Relaxed structures: NbAu2

In NbAu2, one Nb atom in 9 was replaced by Al, Zn or Ga. All runs used one cell of 27 atoms, in which the atoms and the lattice relaxed.

NbAu2 (P6/mmm), relaxed in N12 (VASP):
{"group": "P6/mmm", "cell": {"a": 4.641, "c": 2.736}, "sites": [["Au", "2d", "1/3", "2/3", 0.5], ["Nb", "1a", 0, 0, 0]]}

NbAu2 (P6/mmm), relaxed in PBEsol+D3(BJ)+SOC (our DFT code):
{"group": "P6/mmm", "cell": {"a": 4.56, "c": 2.701}, "sites": [["Au", "2d", "1/3", "2/3", 0.5], ["Nb", "1a", 0, 0, 0]]}

Al substituting for Nb in NbAu2 (P6/mmm), 1 in 9, relaxed in r2SCAN (our DFT code):
{"group": "P6/mmm", "cell": {"a": 8.076, "c": 8.245}, "sites": [["Al", "1a", 0, 0, 0], ["Au", "6k", 0, 0.3338, 0.5], ["Au", "12n", 0, 0.3334, 0.1668], ["Nb", "2c", "1/3", "2/3", 0], ["Nb", "2e", 0, 0, 0.343], ["Nb", "4h", "1/3", "2/3", 0.3317]]}

Al substituting for Nb in NbAu2 (P6/mmm), 1 in 9, relaxed in PBEsol (VASP):
{"group": "P6/mmm", "cell": {"a": 8.002, "c": 8.191}, "sites": [["Al", "1a", 0, 0, 0], ["Au", "6k", 0, 0.3337, 0.5], ["Au", "12n", 0, 0.3336, 0.1669], ["Nb", "2c", "1/3", "2/3", 0], ["Nb", "2e", 0, 0, 0.3415], ["Nb", "4h", "1/3", "2/3", 0.3319]]}

Al substituting for Nb in NbAu2 (P6/mmm), 1 in 9, relaxed in N12 (VASP):
{"group": "P6/mmm", "cell": {"a": 8.046, "c": 8.219}, "sites": [["Al", "1a", 0, 0, 0], ["Au", "6k", 0, 0.3337, 0.5], ["Au", "12n", 0, 0.3336, 0.1669], ["Nb", "2c", "1/3", "2/3", 0], ["Nb", "2e", 0, 0, 0.3419], ["Nb", "4h", "1/3", "2/3", 0.3319]]}

Al substituting for Nb in NbAu2 (P6/mmm), 1 in 9, relaxed in PBEsol+D3(BJ)+SOC (our DFT code):
{"group": "P6/mmm", "cell": {"a": 7.905, "c": 8.098}, "sites": [["Al", "1a", 0, 0, 0], ["Au", "6k", 0, 0.3336, 0.5], ["Au", "12n", 0, 0.3334, 0.1668], ["Nb", "2c", "1/3", "2/3", 0], ["Nb", "2e", 0, 0, 0.3401], ["Nb", "4h", "1/3", "2/3", 0.332]]}

Al substituting for Nb in NbAu2 (P6/mmm), 1 in 9, relaxed in r2SCAN+SOC (our DFT code):
{"group": "P6/mmm", "cell": {"a": 8.053, "c": 8.233}, "sites": [["Al", "1a", 0, 0, 0], ["Au", "6k", 0, 0.3338, 0.5], ["Au", "12n", 0, 0.3334, 0.1668], ["Nb", "2c", "1/3", "2/3", 0], ["Nb", "2e", 0, 0, 0.3425], ["Nb", "4h", "1/3", "2/3", 0.3315]]}

Zn substituting for Nb in NbAu2 (P6/mmm), 1 in 9, relaxed in r2SCAN (our DFT code):
{"group": "P6/mmm", "cell": {"a": 8.078, "c": 8.243}, "sites": [["Au", "6k", 0, 0.3339, 0.5], ["Au", "12n", 0, 0.3334, 0.1665], ["Nb", "2c", "1/3", "2/3", 0], ["Nb", "2e", 0, 0, 0.3465], ["Nb", "4h", "1/3", "2/3", 0.3308], ["Zn", "1a", 0, 0, 0]]}

Zn substituting for Nb in NbAu2 (P6/mmm), 1 in 9, relaxed in PBEsol (VASP):
{"group": "P6/mmm", "cell": {"a": 8.003, "c": 8.187}, "sites": [["Au", "6k", 0, 0.3337, 0.5], ["Au", "12n", 0, 0.3336, 0.1665], ["Nb", "2c", "1/3", "2/3", 0], ["Nb", "2e", 0, 0, 0.344], ["Nb", "4h", "1/3", "2/3", 0.3313], ["Zn", "1a", 0, 0, 0]]}

Zn substituting for Nb in NbAu2 (P6/mmm), 1 in 9, relaxed in N12 (VASP):
{"group": "P6/mmm", "cell": {"a": 8.044, "c": 8.219}, "sites": [["Au", "6k", 0, 0.3338, 0.5], ["Au", "12n", 0, 0.3335, 0.1666], ["Nb", "2c", "1/3", "2/3", 0], ["Nb", "2e", 0, 0, 0.3456], ["Nb", "4h", "1/3", "2/3", 0.3312], ["Zn", "1a", 0, 0, 0]]}

Zn substituting for Nb in NbAu2 (P6/mmm), 1 in 9, relaxed in PBEsol+D3(BJ)+SOC (our DFT code):
{"group": "P6/mmm", "cell": {"a": 7.906, "c": 8.093}, "sites": [["Au", "6k", 0, 0.3337, 0.5], ["Au", "12n", 0, 0.3334, 0.1664], ["Nb", "2c", "1/3", "2/3", 0], ["Nb", "2e", 0, 0, 0.3421], ["Nb", "4h", "1/3", "2/3", 0.3317], ["Zn", "1a", 0, 0, 0]]}

Zn substituting for Nb in NbAu2 (P6/mmm), 1 in 9, relaxed in r2SCAN+SOC (our DFT code):
{"group": "P6/mmm", "cell": {"a": 8.056, "c": 8.23}, "sites": [["Au", "6k", 0, 0.3339, 0.5], ["Au", "12n", 0, 0.3334, 0.1665], ["Nb", "2c", "1/3", "2/3", 0], ["Nb", "2e", 0, 0, 0.3456], ["Nb", "4h", "1/3", "2/3", 0.3308], ["Zn", "1a", 0, 0, 0]]}

Ga substituting for Nb in NbAu2 (P6/mmm), 1 in 9, relaxed in r2SCAN (our DFT code):
{"group": "P6/mmm", "cell": {"a": 8.091, "c": 8.234}, "sites": [["Au", "6k", 0, 0.3335, 0.5], ["Au", "12n", 0, 0.3342, 0.1674], ["Ga", "1a", 0, 0, 0], ["Nb", "2c", "1/3", "2/3", 0], ["Nb", "2e", 0, 0, 0.3377], ["Nb", "4h", "1/3", "2/3", 0.3323]]}

Ga substituting for Nb in NbAu2 (P6/mmm), 1 in 9, relaxed in PBEsol (VASP):
{"group": "P6/mmm", "cell": {"a": 8.017, "c": 8.178}, "sites": [["Au", "6k", 0, 0.3334, 0.5], ["Au", "12n", 0, 0.3342, 0.1674], ["Ga", "1a", 0, 0, 0], ["Nb", "2c", "1/3", "2/3", 0], ["Nb", "2e", 0, 0, 0.337], ["Nb", "4h", "1/3", "2/3", 0.3323]]}

Ga substituting for Nb in NbAu2 (P6/mmm), 1 in 9, relaxed in N12 (VASP):
{"group": "P6/mmm", "cell": {"a": 8.057, "c": 8.209}, "sites": [["Au", "6k", 0, 0.3335, 0.5], ["Au", "12n", 0, 0.3341, 0.1673], ["Ga", "1a", 0, 0, 0], ["Nb", "2c", "1/3", "2/3", 0], ["Nb", "2e", 0, 0, 0.3382], ["Nb", "4h", "1/3", "2/3", 0.3323]]}

Ga substituting for Nb in NbAu2 (P6/mmm), 1 in 9, relaxed in PBEsol+D3(BJ)+SOC (our DFT code):
{"group": "P6/mmm", "cell": {"a": 7.919, "c": 8.088}, "sites": [["Au", "6k", 0, 0.3333, 0.5], ["Au", "12n", 0, 0.3341, 0.1672], ["Ga", "1a", 0, 0, 0], ["Nb", "2c", "1/3", "2/3", 0], ["Nb", "2e", 0, 0, 0.3355], ["Nb", "4h", "1/3", "2/3", 0.3325]]}

Ga substituting for Nb in NbAu2 (P6/mmm), 1 in 9, relaxed in r2SCAN+SOC (our DFT code):
{"group": "P6/mmm", "cell": {"a": 8.071, "c": 8.217}, "sites": [["Au", "6k", 0, 0.3334, 0.5], ["Au", "12n", 0, 0.3342, 0.1674], ["Ga", "1a", 0, 0, 0], ["Nb", "2c", "1/3", "2/3", 0], ["Nb", "2e", 0, 0, 0.3372], ["Nb", "4h", "1/3", "2/3", 0.3322]]}
